NaAlHf2O6 (P4/mmm)

NaAlHf2O6 was derived from LiAlHf2O6 (P4/mmm; itself made from PbZrO3 by substitution) by replacing Li by Na.

How was it computed?
r2SCAN: meta-GGA DFT (VASP), gave the structure
PBEsol: plane-wave DFT (VASP), relaxed for itself
MACE-MPA-0: machine-learned potential, relaxed for itself

Computing times, on virtual CPUs of a shared Intel Xeon server
Method | k-points | One run
r2SCAN (VASP) | 8×8×4 | 4.2 min on 1 CPU
PBEsol (VASP) | 8×8×4 | 98 s on 1 CPU
SCAN (VASP) | 8×8×4 | 3.6 min on 2 CPUs
MACE-MPA-0 | n/a | under 1 s on 1 CPU
One run is the wall time to compute the 10-atom cell from scratch, at fixed geometry with those k-points, plus any analysis of its bands, orbitals and charges, which differs between methods.

A machine-learned potential finds that this structure, once disturbed, distorts and gains at least 635 meV per atom.

What does the calculation predict?
Property | r2SCAN | PBEsol | MACE-MPA-0
Band gap (eV) | 0.38 | 0.00 | n/a
Formation energy (eV/atom) | −2.658 | −2.501 | −2.546
Volume per atom (Å³) | 12.87 | 12.86 | 13.54
Harmonic-mean electron mass (m_e) | 0.319 | n/a | n/a

In r2SCAN the valence edge is mainly O p; the conduction edge is mainly Al s and O p.

What is known of its stability?
At 0 K, MACE-MPA-0 finds it unstable, with imaginary vibration at the zone centre (down to 326i cm⁻¹).

Where are the atoms?
The crystal is tetragonal (P4/mmm). Its primitive cell in extended XYZ format, in Å:
10
Lattice="4.0014 0 0 0 4.0014 0 0 0 8.0382" pbc="T T T"
Na 2.001 2.001 0
O 0 0 0
O 0 2.001 5.616
O 2.001 0 5.616
O 0 0 4.019
O 0 2.001 2.422
O 2.001 0 2.422
Al 2.001 2.001 4.019
Hf 0 0 5.972
Hf 0 0 2.066